Relaxed structures: Bi2Sb2Se3Te3

Sheets with different numbers of (100) layers were taken from layered Bi2Sb2Se3Te3, stacked as in the bulk. Indices refer to the conventional cell of the ordered crystal (Cm). On the hexagonal axes of the simpler crystal in which Se and Te aren't told apart, (100) is of the type {0001}. Each sheet stands free in vacuum, and its atoms and in-plane lattice relaxed.

A sheet of Bi2Sb2Se3Te3 (Cm), 1 layer, relaxed in PBE+D3(BJ):
10
Lattice="7.2316 0 0 0 4.1763 0 0 0 20.3894" pbc="T T F"
Te 4.827 0 6.454
Se 1.211 2.088 6.721
Bi 2.394 0 8.299
Bi 6.062 2.088 8.274
Te 7.224 0 10.438
Te 3.617 2.088 10.415
Sb 4.81 0 12.449
Sb 1.201 2.088 12.436
Se 2.409 0 13.903
Se 6.019 2.088 13.903

A sheet of Bi2Sb2Se3Te3 (Cm), 2 layers, relaxed in PBE+D3(BJ):
20
Lattice="7.2565 0 0 0 4.1892 0 0 0 30.1388" pbc="T T F"
Te 4.84 0 6.43
Se 1.22 2.095 6.705
Bi 6.076 2.095 8.243
Bi 2.403 0 8.268
Te 7.247 0 10.401
Te 3.644 2.095 10.388
Sb 4.84 0 12.407
Sb 1.2 2.095 12.376
Se 2.398 0 13.854
Se 6.072 2.095 13.87
Te 3.628 2.095 16.273
Se 7.249 0 16.49
Bi 4.878 0 18.082
Bi 1.173 2.095 18.081
Te 2.408 0 20.183
Te 6.038 2.095 20.234
Sb 7.255 0 22.222
Sb 3.616 2.095 22.223
Se 4.82 0 23.671
Se 1.209 2.095 23.677

A sheet of Bi2Sb2Se3Te3 (Cm), 3 layers, relaxed in PBE+D3(BJ):
30
Lattice="7.266 0 0 0 4.1944 0 0 0 39.8881" pbc="T T F"
Te 4.848 0 6.424
Se 1.222 2.097 6.698
Bi 6.085 2.097 8.234
Bi 2.406 0 8.258
Te 7.258 0 10.39
Te 3.65 2.097 10.376
Sb 4.847 0 12.391
Sb 1.203 2.097 12.361
Se 2.402 0 13.838
Se 6.081 2.097 13.854
Te 3.632 2.097 16.243
Se 7.263 0 16.465
Bi 1.176 2.097 18.044
Bi 4.878 0 18.05
Te 2.427 0 20.156
Te 6.046 2.097 20.198
Sb 7.259 0 22.165
Sb 3.635 2.097 22.182
Se 4.862 0 23.645
Se 1.19 2.097 23.635
Te 2.418 0 26.04
Se 6.042 2.097 26.256
Bi 7.225 0 27.844
Bi 3.669 2.097 27.847
Te 1.195 2.097 29.945
Te 4.831 0 29.995
Sb 2.405 0 31.983
Sb 6.049 2.097 31.981
Se 7.261 0 33.434
Se 3.611 2.097 33.428
